Relaxed structures: Hf2Zr2S5Se3

One point defect at a time was put into Hf2Zr2S5Se3: S vacancy (site 2 of 5); S interstitial; Li interstitial. The perfect cell has 36 atoms. Its lattice was held, and the atoms relaxed.

Hf2Zr2S5Se3 (P3m1), relaxed in r2SCAN+D3(BJ):
{"group": "P3m1", "cell": {"a": 3.694, "c": 23.948}, "sites": [["Hf", "1a", 0, 0, 0.5006], ["Hf", "1a", 0, 0, 0.9952], ["S", "1b", "1/3", "2/3", 0.3172], ["S", "1b", "1/3", "2/3", 0.5593], ["S", "1c", "2/3", "1/3", 0.4419], ["S", "1c", "2/3", "1/3", 0.684], ["S", "1c", "2/3", "1/3", 0.9374], ["Se", "1b", "1/3", "2/3", 0.0621], ["Se", "1b", "1/3", "2/3", 0.8107], ["Se", "1c", "2/3", "1/3", 0.1904], ["Zr", "1a", 0, 0, 0.2586], ["Zr", "1a", 0, 0, 0.7426]]}

Hf2Zr2S5Se3 (P3m1), relaxed in rVV10:
{"group": "P3m1", "cell": {"a": 3.731, "c": 23.904}, "sites": [["Hf", "1a", 0, 0, 0.0052], ["Hf", "1a", 0, 0, 0.4994], ["S", "1b", "1/3", "2/3", 0.4397], ["S", "1b", "1/3", "2/3", 0.6817], ["S", "1c", "2/3", "1/3", 0.0637], ["S", "1c", "2/3", "1/3", 0.3171], ["S", "1c", "2/3", "1/3", 0.559], ["Se", "1b", "1/3", "2/3", 0.1882], ["Se", "1b", "1/3", "2/3", 0.9366], ["Se", "1c", "2/3", "1/3", 0.8106], ["Zr", "1a", 0, 0, 0.258], ["Zr", "1a", 0, 0, 0.7408]]}

Hf2Zr2S5Se3 (P3m1), relaxed in r2SCAN+D3(BJ)-ATM:
{"group": "P3m1", "cell": {"a": 3.698, "c": 24.116}, "sites": [["Hf", "1a", 0, 0, 0.0048], ["Hf", "1a", 0, 0, 0.4994], ["S", "1b", "1/3", "2/3", 0.4411], ["S", "1b", "1/3", "2/3", 0.6834], ["S", "1c", "2/3", "1/3", 0.0621], ["S", "1c", "2/3", "1/3", 0.3155], ["S", "1c", "2/3", "1/3", 0.5577], ["Se", "1b", "1/3", "2/3", 0.1897], ["Se", "1b", "1/3", "2/3", 0.9383], ["Se", "1c", "2/3", "1/3", 0.8092], ["Zr", "1a", 0, 0, 0.2573], ["Zr", "1a", 0, 0, 0.7415]]}

A neutral S vacancy (site 2 of 5) in Hf2Zr2S5Se3 (P3m1), 36-atom cell, spin-polarized, relaxed in r2SCAN+D3(BJ):
{"group": "P31m", "cell": {"a": 6.398, "c": 23.948}, "sites": [["Hf", "3c", 0, 0.3333, 0.0047], ["Hf", "3c", 0, 0.3909, 0.5042], ["S", "1a", 0, 0, 0.6819], ["S", "2b", "1/3", "2/3", 0.4387], ["S", "2b", "1/3", "2/3", 0.6814], ["S", "3c", 0, 0.6667, 0.0625], ["S", "3c", 0, 0.6673, 0.3171], ["S", "3c", 0, 0.7061, 0.5561], ["Se", "1a", 0, 0, 0.1899], ["Se", "1a", 0, 0, 0.9377], ["Se", "2b", "1/3", "2/3", 0.1899], ["Se", "2b", "1/3", "2/3", 0.9377], ["Se", "3c", 0, 0.6666, 0.8087], ["Zr", "3c", 0, 0.3334, 0.2578], ["Zr", "3c", 0, 0.3335, 0.7408]]}

A neutral S vacancy (site 2 of 5) in Hf2Zr2S5Se3 (P3m1), 36-atom cell, spin-polarized, relaxed in rVV10 (doubtful):
{"group": "P31m", "cell": {"a": 6.462, "c": 23.904}, "sites": [["Hf", "3c", 0, 0.6111, 0.4968], ["Hf", "3c", 0, 0.6667, 0.9948], ["S", "1a", 0, 0, 0.3193], ["S", "2b", "1/3", "2/3", 0.32], ["S", "2b", "1/3", "2/3", 0.5625], ["S", "3c", 0, 0.2958, 0.4431], ["S", "3c", 0, 0.3326, 0.6815], ["S", "3c", 0, 0.3333, 0.9363], ["Se", "1a", 0, 0, 0.0635], ["Se", "1a", 0, 0, 0.8108], ["Se", "2b", "1/3", "2/3", 0.0635], ["Se", "2b", "1/3", "2/3", 0.8108], ["Se", "3c", 0, 0.3333, 0.1904], ["Zr", "3c", 0, 0.6664, 0.2599], ["Zr", "3c", 0, 0.6667, 0.7414]]}

A neutral S vacancy (site 2 of 5) in Hf2Zr2S5Se3 (P3m1), 36-atom cell, spin-polarized, relaxed in r2SCAN+D3(BJ)-ATM:
{"group": "P31m", "cell": {"a": 6.406, "c": 24.116}, "sites": [["Hf", "3c", 0, 0.6088, 0.4956], ["Hf", "3c", 0, 0.6667, 0.9954], ["S", "1a", 0, 0, 0.3176], ["S", "2b", "1/3", "2/3", 0.3182], ["S", "2b", "1/3", "2/3", 0.5607], ["S", "3c", 0, 0.2938, 0.4442], ["S", "3c", 0, 0.3328, 0.6835], ["S", "3c", 0, 0.3333, 0.938], ["Se", "1a", 0, 0, 0.0619], ["Se", "1a", 0, 0, 0.8097], ["Se", "2b", "1/3", "2/3", 0.0619], ["Se", "2b", "1/3", "2/3", 0.8097], ["Se", "3c", 0, 0.3334, 0.1918], ["Zr", "3c", 0, 0.6665, 0.2592], ["Zr", "3c", 0, 0.6666, 0.7422]]}

A neutral S interstitial in Hf2Zr2S5Se3 (P3m1), 36-atom cell, relaxed in r2SCAN+D3(BJ):
37
Lattice="5.5408 3.199 0 5.5408 -3.199 0 0 0 -23.9477" pbc="T T T"
Hf 5.465 -3.096 -23.713
Hf 3.618 0.105 -23.712
Hf 7.31 0.102 -23.712
S 1.773 -0.965 -22.336
S 5.466 -0.965 -22.336
S 9.161 -0.964 -22.336
Se 3.765 -2.119 -19.415
Se 1.919 1.08 -19.415
Se 5.612 1.08 -19.415
Zr 0.075 0.012 -17.789
Zr 3.769 0.012 -17.788
Zr 7.463 0.012 -17.788
S 1.923 -1.055 -16.391
S 5.617 -1.055 -16.391
S 3.77 2.144 -16.391
S 3.933 -2.218 -13.512
S 2.091 0.979 -13.514
S 5.784 0.978 -13.514
Hf 0.245 -0.089 -12.114
Hf 3.938 -0.088 -12.108
Hf 7.632 -0.088 -12.108
S 5.795 -1.155 -10.715
S 2.083 -1.15 -10.702
S 3.943 2.036 -10.714
S 4.12 -1.125 -7.816
S 8.63 0.288 -7.816
S 7.22 -2.013 -7.34
S 5.407 1.246 -7.34
Zr 5.158 -2.915 -6.239
Zr 7.041 0.176 -5.796
Zr 3.422 0.307 -5.796
Se 1.578 -0.848 -4.385
Se 5.262 -0.987 -4.32
Se 9.081 -0.77 -4.321
Se 3.614 -2.028 -1.361
Se 7.31 -2.028 -1.365
Se 5.463 1.17 -1.365

A neutral S interstitial in Hf2Zr2S5Se3 (P3m1), 36-atom cell, relaxed in rVV10:
37
Lattice="5.5962 3.2309 0 5.5962 -3.2309 0 0 0 -23.9043" pbc="T T T"
Hf 5.52 -3.126 -23.656
Hf 3.654 0.107 -23.657
Hf 7.383 0.104 -23.657
S 1.792 -0.974 -22.266
S 5.522 -0.973 -22.266
S 9.253 -0.973 -22.266
Se 3.801 -2.138 -19.4
Se 1.935 1.093 -19.4
Se 5.666 1.092 -19.4
Zr 0.075 0.012 -17.74
Zr 3.806 0.012 -17.74
Zr 7.537 0.012 -17.74
S 1.941 -1.065 -16.333
S 5.671 -1.065 -16.333
S 3.806 2.166 -16.333
S 3.96 -2.237 -13.512
S 2.101 0.991 -13.515
S 5.831 0.991 -13.515
Hf 0.236 -0.086 -12.098
Hf 3.965 -0.085 -12.091
Hf 7.696 -0.086 -12.091
S 2.09 -1.157 -10.665
S 5.843 -1.164 -10.682
S 3.972 2.058 -10.681
S 4.175 -1.136 -7.832
S 8.726 0.282 -7.832
S 7.301 -2.049 -7.358
S 5.481 1.261 -7.358
Zr 5.217 -2.947 -6.242
Zr 7.115 0.178 -5.793
Zr 3.46 0.309 -5.791
Se 5.33 -1.002 -4.289
Se 1.615 -0.868 -4.343
Se 9.185 -0.786 -4.289
Se 3.651 -2.046 -1.384
Se 7.383 -2.047 -1.389
Se 5.517 1.184 -1.389

A neutral S interstitial in Hf2Zr2S5Se3 (P3m1), 36-atom cell, relaxed in r2SCAN+D3(BJ)-ATM:
37
Lattice="5.5474 3.2028 0 5.5474 -3.2028 0 0 0 -24.1162" pbc="T T T"
Hf 5.471 -3.1 -23.88
Hf 3.622 0.104 -23.879
Hf 7.319 0.102 -23.879
S 1.775 -0.966 -22.503
S 5.473 -0.967 -22.503
S 9.171 -0.966 -22.503
Se 3.771 -2.122 -19.542
Se 1.922 1.081 -19.542
Se 5.62 1.081 -19.542
Zr 0.075 0.012 -17.915
Zr 3.774 0.012 -17.915
Zr 7.472 0.012 -17.915
S 1.926 -1.057 -16.518
S 5.624 -1.057 -16.518
S 3.775 2.146 -16.518
S 3.942 -2.222 -13.598
S 2.097 0.979 -13.6
S 5.795 0.978 -13.6
Hf 0.249 -0.09 -12.201
Hf 3.947 -0.089 -12.195
Hf 7.644 -0.09 -12.195
S 2.09 -1.152 -10.79
S 5.804 -1.157 -10.801
S 3.951 2.039 -10.801
S 4.121 -1.126 -7.86
S 8.638 0.291 -7.86
S 7.225 -2.012 -7.378
S 5.409 1.248 -7.377
Zr 5.16 -2.917 -6.281
Zr 7.046 0.177 -5.836
Zr 3.424 0.308 -5.835
Se 5.264 -0.988 -4.361
Se 1.577 -0.848 -4.425
Se 9.089 -0.769 -4.361
Se 3.618 -2.031 -1.36
Se 7.318 -2.031 -1.364
Se 5.469 1.171 -1.364

A neutral Li interstitial in Hf2Zr2S5Se3 (P3m1), 36-atom cell, spin-polarized, relaxed in r2SCAN+D3(BJ):
{"group": "P31m", "cell": {"a": 6.398, "c": 23.948}, "sites": [["Hf", "1a", 0, 0, 0.0105], ["Hf", "1a", 0, 0, 0.4982], ["Hf", "2b", "1/3", "2/3", 0.0085], ["Hf", "2b", "1/3", "2/3", 0.4982], ["Li", "1a", 0, 0, 0.8727], ["S", "3c", 0, 0.3333, 0.557], ["S", "3c", 0, 0.3333, 0.317], ["S", "3c", 0, 0.3351, 0.0663], ["S", "3c", 0, 0.6654, 0.6791], ["S", "3c", 0, 0.6667, 0.4396], ["Se", "3c", 0, 0.334, 0.807], ["Se", "3c", 0, 0.6662, 0.9409], ["Se", "3c", 0, 0.6667, 0.1903], ["Zr", "1a", 0, 0, 0.2585], ["Zr", "1a", 0, 0, 0.7362], ["Zr", "2b", "1/3", "2/3", 0.2584], ["Zr", "2b", "1/3", "2/3", 0.738]]}

A neutral Li interstitial in Hf2Zr2S5Se3 (P3m1), 36-atom cell, spin-polarized, relaxed in rVV10:
{"group": "P31m", "cell": {"a": 6.462, "c": 23.904}, "sites": [["Hf", "1a", 0, 0, 0.5019], ["Hf", "1a", 0, 0, 0.9887], ["Hf", "2b", "1/3", "2/3", 0.5019], ["Hf", "2b", "1/3", "2/3", 0.9906], ["Li", "1a", 0, 0, 0.1274], ["S", "3c", 0, 0.3333, 0.5613], ["S", "3c", 0, 0.3344, 0.3227], ["S", "3c", 0, 0.6652, 0.9321], ["S", "3c", 0, 0.6667, 0.4422], ["S", "3c", 0, 0.6667, 0.6817], ["Se", "3c", 0, 0.3333, 0.8104], ["Se", "3c", 0, 0.3346, 0.0599], ["Se", "3c", 0, 0.6651, 0.1928], ["Zr", "1a", 0, 0, 0.2651], ["Zr", "1a", 0, 0, 0.7408], ["Zr", "2b", "1/3", "2/3", 0.2633], ["Zr", "2b", "1/3", "2/3", 0.7408]]}

A neutral Li interstitial in Hf2Zr2S5Se3 (P3m1), 36-atom cell, spin-polarized, relaxed in r2SCAN+D3(BJ)-ATM:
{"group": "P31m", "cell": {"a": 6.406, "c": 24.116}, "sites": [["Hf", "1a", 0, 0, 0.5018], ["Hf", "1a", 0, 0, 0.9896], ["Hf", "2b", "1/3", "2/3", 0.5018], ["Hf", "2b", "1/3", "2/3", 0.9916], ["Li", "1a", 0, 0, 0.1273], ["S", "3c", 0, 0.3333, 0.56], ["S", "3c", 0, 0.3347, 0.3203], ["S", "3c", 0, 0.6649, 0.9343], ["S", "3c", 0, 0.6667, 0.6835], ["S", "3c", 0, 0.6667, 0.4435], ["Se", "3c", 0, 0.3333, 0.8093], ["Se", "3c", 0, 0.3336, 0.0588], ["Se", "3c", 0, 0.6662, 0.1933], ["Zr", "1a", 0, 0, 0.2637], ["Zr", "1a", 0, 0, 0.7416], ["Zr", "2b", "1/3", "2/3", 0.2618], ["Zr", "2b", "1/3", "2/3", 0.7416]]}
